Relaxed structures: GaAl3P2As2

In GaAl3P2As2, every P atom was replaced by N or Sb. Each began in the structure of GaAl3P2As2, and the atoms and the lattice relaxed within its symmetry.

GaAl3P2As2 (P-4m2), relaxed in PBEsol (VASP):
{"group": "P-4m2", "cell": {"a": 3.938, "c": 11.13}, "sites": [["Al", "1a", 0, 0, 0], ["Al", "2f", 0.5, 0.5, 0.2596], ["As", "2g", 0, 0.5, 0.1299], ["Ga", "1d", 0, 0, 0.5], ["P", "2g", 0, 0.5, 0.6202]]}

GaAl3P2As2 (P-4m2), relaxed in WC (GPAW):
{"group": "P-4m2", "cell": {"a": 3.947, "c": 11.147}, "sites": [["Al", "1a", 0, 0, 0], ["Al", "2f", 0.5, 0.5, 0.2588], ["As", "2g", 0, 0.5, 0.1295], ["Ga", "1d", 0, 0, 0.5], ["P", "2g", 0, 0.5, 0.6217]]}

GaAl3N2As2 (P-4m2), relaxed in PBEsol (VASP):
{"group": "P-4m2", "cell": {"a": 3.618, "c": 9.756}, "sites": [["Al", "1a", 0, 0, 0], ["Al", "2f", 0.5, 0.5, 0.3155], ["As", "2g", 0, 0.5, 0.1574], ["Ga", "1d", 0, 0, 0.5], ["N", "2g", 0, 0.5, 0.5936]]}

GaAl3N2As2 (P-4m2), relaxed in WC (GPAW):
{"group": "P-4m2", "cell": {"a": 3.626, "c": 9.806}, "sites": [["Al", "1a", 0, 0, 0], ["Al", "2f", 0.5, 0.5, 0.3133], ["As", "2g", 0, 0.5, 0.1564], ["Ga", "1d", 0, 0, 0.5], ["N", "2g", 0, 0.5, 0.5966]]}

GaAl3Sb2As2 (P-4m2), relaxed in WC (GPAW):
{"group": "P-4m2", "cell": {"a": 4.189, "c": 11.747}, "sites": [["Al", "1a", 0, 0, 0], ["Al", "2f", 0.5, 0.5, 0.2316], ["As", "2g", 0, 0.5, 0.1154], ["Ga", "1d", 0, 0, 0.5], ["Sb", "2g", 0, 0.5, 0.6333]]}
